Relaxed structures: Al2NP

In Al2NP, every P atom was replaced by As or Sb. Each began in the structure of Al2NP, and the atoms and the lattice relaxed within its symmetry.

Al2NAs (P3m1), unstable to distortion according to a learned potential, relaxed in PBE+D3(BJ) (VASP):
{"group": "P3m1", "cell": {"a": 3.041, "c": 13.991}, "sites": [["Al", "1b", "1/3", "2/3", 0.1288], ["Al", "1b", "1/3", "2/3", 0.4813], ["Al", "1c", "2/3", "1/3", 0.2964], ["Al", "1c", "2/3", "1/3", 0.798], ["As", "1a", 0, 0, 0.632], ["As", "1c", "2/3", "1/3", 0.0026], ["N", "1a", 0, 0, 0.2354], ["N", "1c", "2/3", "1/3", 0.4255]]}

Al2NAs (P3m1), held on the lattice of Al2NP, relaxed in PBE+D3(BJ) (VASP):
{"group": "P3m1", "cell": {"a": 3.291, "c": 11.497}, "sites": [["Al", "1b", "1/3", "2/3", 0.1074], ["Al", "1b", "1/3", "2/3", 0.4995], ["Al", "1c", "2/3", "1/3", 0.2879], ["Al", "1c", "2/3", "1/3", 0.7856], ["As", "1a", 0, 0, 0.6621], ["As", "1c", "2/3", "1/3", 0.9856], ["N", "1a", 0, 0, 0.227], ["N", "1c", "2/3", "1/3", 0.4448]]}
